Relaxed structures: GeSi5N8

In GeSi5N8, every Ge atom was replaced by Zr, Hf or Pb. Each began in the structure of GeSi5N8, and the atoms and the lattice relaxed within its symmetry.

PbSi5N8 (R-3m), relaxed in PBEsol:
{"group": "R-3m", "cell": {"a": 5.652, "c": 14.274}, "sites": [["N", "6c", 0, 0, 0.2546], ["N", "18h", 0.0014, 0.5007, 0.2639], ["Pb", "3b", 0, 0, 0.5], ["Si", "6c", 0, 0, 0.1179], ["Si", "9e", 0, 0.5, 0]]}
